Relaxed structures: Ta2O5

The amount of F in Ta2O5 was varied, by putting it in place of one O atom (site 2 of 3) in cells of 28 and 14 atoms. In each cell the atoms and the lattice relaxed.

F substituting for O (site 2 of 3) in Ta2O5 (Pmmn), 5% F, spin-polarized, relaxed in PBE (Quantum ESPRESSO):
28
Lattice="-3.8716 0.0007 -3.9133 3.8716 0.0007 -3.9133 0 -13.114 0.0023" pbc="T T T"
Ta 0 -11.199 -7.816
O 0 -0.034 -7.746
O 0 -11.172 -5.866
O -1.914 -8.485 -5.871
O 1.914 -8.485 -5.871
O -1.934 -4.571 -5.868
O 1.934 -4.571 -5.868
F 0 -2.023 -5.869
O 0 -0.035 -3.99
Ta 0 -11.2 -3.911
O -1.936 -10.691 -3.91
O 1.936 -10.691 -3.91
O 0 -9.004 -3.886
Ta -1.936 -8.484 -3.924
Ta 1.936 -8.484 -3.924
O -1.936 -6.55 -3.912
O 1.936 -6.55 -3.912
Ta -1.936 -4.658 -3.91
Ta 1.936 -4.658 -3.91
O 0 -4.096 -3.909
O -1.936 -2.369 -3.912
O 1.936 -2.369 -3.912
Ta 0 -1.914 -3.826
O 0 -11.269 -1.953
O 0 -1.886 -1.955
Ta 0 -1.914 -0.084
O 0 -9.005 -0.026
O 0 -4.096 -0.002

F substituting for O (site 2 of 3) in Ta2O5 (Pmmn), 10% F, spin-polarized, relaxed in PBE (Quantum ESPRESSO):
14
Lattice="-3.8752 0 0 0 0.0006 -3.9309 0 -13.1143 0.0019" pbc="T T T"
Ta 0 -11.198 -3.921
O -1.938 -10.699 -3.928
Ta -1.938 -4.667 -3.93
O 0 -4.082 -3.929
O -1.938 -2.343 -3.929
Ta 0 -1.924 -3.929
O 0 -0.046 -3.928
O 0 -11.229 -1.96
O -1.938 -8.486 -1.967
O -1.938 -4.564 -1.964
F 0 -1.953 -1.964
O 0 -9.008 0.001
Ta -1.938 -8.49 -0.019
O -1.938 -6.55 0
